Relaxed structures: MgZn2O3

One point defect at a time was put into MgZn2O3: O vacancy (site 3 of 4); Mg vacancy (site 2 of 2); Zn vacancy (site 2 of 2). The perfect cell has 24 atoms. Its lattice was held, and the atoms relaxed.

MgZn2O3 (R3), relaxed in r2SCAN (VASP):
{"group": "R3", "cell": {"a": 5.632, "c": 15.523}, "sites": [["Mg", "3a", 0, 0, 0.4988], ["Mg", "3a", 0, 0, 0.8316], ["O", "3a", 0, 0, 0.2949], ["O", "3a", 0, 0, 0.6262], ["O", "3a", 0, 0, 0.9585], ["O", "9b", 0, 0.3349, 0.128], ["Zn", "3a", 0, 0, 0.1662], ["Zn", "9b", 0.0031, 0.3349, 0.6668]]}

A neutral O vacancy (site 3 of 4) in MgZn2O3 (R3), 24-atom cell, relaxed in r2SCAN (VASP):
23
Lattice="-2.8159 -4.8773 0 2.8159 -4.8773 0 -2.8159 -1.6258 10.3485" pbc="T T T"
Zn -0.912 -8.159 0.024
Zn 1.89 -6.465 0.024
Zn -0.978 -4.885 0.024
O -0.917 -8.154 2.025
O -0.972 -4.884 2.025
O -0.928 -1.594 2.025
Mg 0 -6.503 2.599
Mg 0 -3.252 2.566
Zn -2.816 -4.877 2.834
O 0 -6.503 4.591
O 0 -3.252 4.555
Zn -0.871 -8.276 5.107
Zn -3.661 -6.371 5.107
Zn -1.1 -4.862 5.107
O -0.921 -8.161 7.101
O -3.735 -6.472 7.101
O -0.975 -4.876 7.101
Mg 0 -6.503 7.641
Zn -2.816 -8.129 7.695
Mg -2.816 -4.877 7.787
O 0 -6.503 9.64
O -2.816 -8.129 9.729
O -2.816 -4.877 9.77

A neutral O vacancy (site 3 of 4) in MgZn2O3 (R3), 24-atom cell, relaxed in PBEsol (Quantum ESPRESSO):
23
Lattice="-2.8133 -4.8728 0 2.8133 -4.8728 0 -2.8133 -1.6243 10.3407" pbc="T T T"
Zn -0.904 -8.154 0.029
Zn 1.887 -6.451 0.029
Zn -0.983 -4.886 0.029
O -0.905 -8.156 2.024
O -0.984 -4.884 2.024
O -0.924 -1.579 2.024
Mg 0 -6.497 2.607
Mg 0 -3.249 2.551
Zn -2.813 -4.873 2.851
O 0 -3.249 4.548
O 0 -6.497 4.606
Zn -0.873 -8.274 5.098
Zn -3.651 -6.365 5.098
Zn -1.102 -4.853 5.098
O -0.928 -8.16 7.085
O -3.723 -6.47 7.085
O -0.976 -4.862 7.085
Mg 0 -6.497 7.617
Zn -2.813 -8.121 7.685
Mg -2.813 -4.873 7.791
O 0 -6.497 9.626
O -2.813 -8.121 9.718
O -2.813 -4.873 9.785

A neutral Mg vacancy (site 2 of 2) in MgZn2O3 (R3), 24-atom cell, spin-polarized, relaxed in r2SCAN (VASP):
23
Lattice="-2.8159 -4.8773 0 2.8159 -4.8773 0 -2.8159 -1.6258 10.3485" pbc="T T T"
O -0.915 -8.121 1.987
O -0.943 -4.902 1.987
O -0.957 -1.61 1.987
Mg 0 -3.252 2.484
Mg 0 -6.503 2.583
Zn -2.816 -4.877 2.575
O 0 -6.503 4.539
O 0 -3.252 4.466
O -2.816 -4.877 4.559
Zn -0.955 -8.138 5.184
Zn -3.738 -6.512 5.184
Zn -0.939 -4.859 5.184
O -1.059 -7.957 7.087
O -3.843 -6.693 7.087
O -0.73 -4.859 7.087
Zn -2.816 -8.129 7.76
Mg 0 -6.503 7.783
O -2.816 -8.129 9.745
O 0 -6.503 9.739
O -2.816 -4.877 10.007
Zn -3.745 -9.762 10.344
Zn -0.937 -8.116 10.344
Zn -3.766 -6.508 10.344

A neutral Mg vacancy (site 2 of 2) in MgZn2O3 (R3), 24-atom cell, spin-polarized, relaxed in PBEsol (Quantum ESPRESSO):
23
Lattice="-2.8133 -4.8728 0 2.8133 -4.8728 0 -2.8133 -1.6243 10.3407" pbc="T T T"
O -0.901 -8.119 1.985
O -0.954 -4.906 1.985
O -0.959 -1.593 1.985
Mg 0 -3.249 2.452
Mg 0 -6.497 2.59
Zn -2.813 -4.873 2.575
O 0 -3.249 4.452
O 0 -6.497 4.554
O -2.813 -4.873 4.556
Zn -0.96 -8.133 5.184
Zn -3.73 -6.511 5.184
Zn -0.937 -4.848 5.184
O -1.056 -7.962 7.078
O -3.829 -6.679 7.078
O -0.741 -4.85 7.078
Zn -2.813 -8.121 7.736
Mg 0 -6.497 7.768
O -2.813 -8.121 9.73
O 0 -6.497 9.735
O -2.813 -4.873 10.045
Zn -3.739 -9.752 10.336
Zn -0.938 -8.107 10.336
Zn -3.763 -6.504 10.336

A neutral Zn vacancy (site 2 of 2) in MgZn2O3 (R3), 24-atom cell, spin-polarized, relaxed in r2SCAN (VASP):
23
Lattice="-2.8159 -4.8773 0 2.8159 -4.8773 0 -2.8159 -1.6258 10.3485" pbc="T T T"
Zn -0.962 -4.859 0.01
Zn 1.873 -3.281 0.01
Zn -0.911 -1.615 0.01
O -1.041 -7.952 1.892
O -0.734 -4.877 1.892
O -1.041 -1.803 1.892
Mg 0 -6.503 2.618
Mg 0 -3.252 2.611
O 0 -6.503 4.582
O 0 -3.252 4.565
O -2.816 -4.877 4.833
Zn -0.949 -8.128 5.176
Zn -0.933 -4.869 5.176
Zn -0.934 -1.635 5.176
O -0.946 -8.108 7.172
O -3.769 -6.52 7.172
O -0.917 -4.881 7.172
Mg 0 -6.503 7.726
Mg -2.816 -4.877 7.661
Zn -2.816 -8.129 7.753
O -2.816 -8.129 9.729
O 0 -6.503 9.693
O -2.816 -4.877 9.655

A neutral Zn vacancy (site 2 of 2) in MgZn2O3 (R3), 24-atom cell, spin-polarized, relaxed in PBEsol (Quantum ESPRESSO):
23
Lattice="-2.8133 -4.8728 0 2.8133 -4.8728 0 -2.8133 -1.6243 10.3407" pbc="T T T"
Zn -0.96 -4.853 0.021
Zn 1.869 -3.278 0.021
Zn -0.909 -1.615 0.021
O -1.029 -7.963 1.891
O -0.755 -4.873 1.891
O -1.03 -1.783 1.891
Mg 0 -6.497 2.602
Mg 0 -3.249 2.594
O 0 -6.497 4.586
O 0 -3.249 4.565
O -2.813 -4.873 4.855
Zn -0.949 -8.119 5.17
Zn -0.93 -4.864 5.17
Zn -0.934 -1.635 5.17
O -0.955 -8.098 7.159
O -3.763 -6.524 7.159
O -0.908 -4.87 7.159
Mg -2.813 -4.873 7.642
Zn -2.813 -8.121 7.746
Mg 0 -6.497 7.722
O -2.813 -4.873 9.645
O -2.813 -8.121 9.715
O 0 -6.497 9.692
